Computed properties of In4SOTe4 (Imm2)

This crystal was derived from In2STe2 (I41md) by replacing 50% of the S by O in an ordered pattern.

Method
We optimised the atoms and lattice with plane-wave HSE06 in our DFT code, keeping the symmetry. For comparison we relaxed it with r2SCAN (our DFT code) and the machine-learned potential MACE-MPA-0+D3(BJ).

Computing times, on virtual CPUs of a shared Intel Xeon server
Method | k-points | One run
HSE06 (our DFT code) | 5×5×5 | 2.8 min on 8 CPUs
HSE06 (VASP) | 2×2×2 | not given
r2SCAN (our DFT code) | 5×5×5 | 4 min on 2 CPUs
r2SCAN+D3(BJ) (our DFT code) | 5×5×5 | 2.8 min on 2 CPUs
HISS (our DFT code) | 3×3×3 | 3.6 min on 2 CPUs
MACE-MPA-0+D3(BJ) | n/a | under 1 s on 1 CPU
One run is the wall time to compute the 10-atom cell from scratch, at fixed geometry with those k-points, plus any analysis of its bands, orbitals and charges, which differs between methods. Semilocal runs correct the energies, forces and stresses of HSE06 (VASP) for a coarse k-mesh, and a single run's time leaves them out.

A machine-learned potential finds that this structure, once disturbed, distorts and gains at least 11 meV per atom. Spin-orbit coupling is left out of the properties listed below, though the crystal holds Te. The formation energy's elemental references include the S8 molecule.

Structure
The crystal is orthorhombic (Imm2). Its primitive cell in extended XYZ format, in Å:
10
Lattice="-3.8057 3.9466 6.753 3.8057 -3.9466 6.753 3.8057 3.9466 -6.753" pbc="T T T"
O 0 0 9.368
S 3.806 0 5.361
In 3.806 -2.017 6.695
In 1.858 0 10.09
In 3.806 2.017 6.695
In 1.947 3.947 3.337
Te 0 1.91 2.753
Te -1.784 3.947 6.165
Te 0 5.983 2.753
Te 1.784 3.947 6.165

Properties
Method | Band gap (eV) | Formation energy (eV/atom) | Volume per atom (Å³) | Harmonic-mean electron mass (m_e)
HSE06 | 1.26 | −0.521 | 40.57 | n/a
r2SCAN | 0.87 | −0.542 | 40.56 | 0.251
MACE-MPA-0+D3(BJ) | n/a | −0.341 | 38.43 | n/a

In HSE06 the gap is direct; the valence edge is mainly Te p; the conduction edge is mainly In s and Te p. Local-orbital PBEsol in the program CP2K disagrees on the band gap, giving 0.44 eV. BLYP in the program VASP disagrees on the band gap, giving 0.46 eV.

Stability
At 0 K, PBEsol in our DFT code finds it unstable against strain.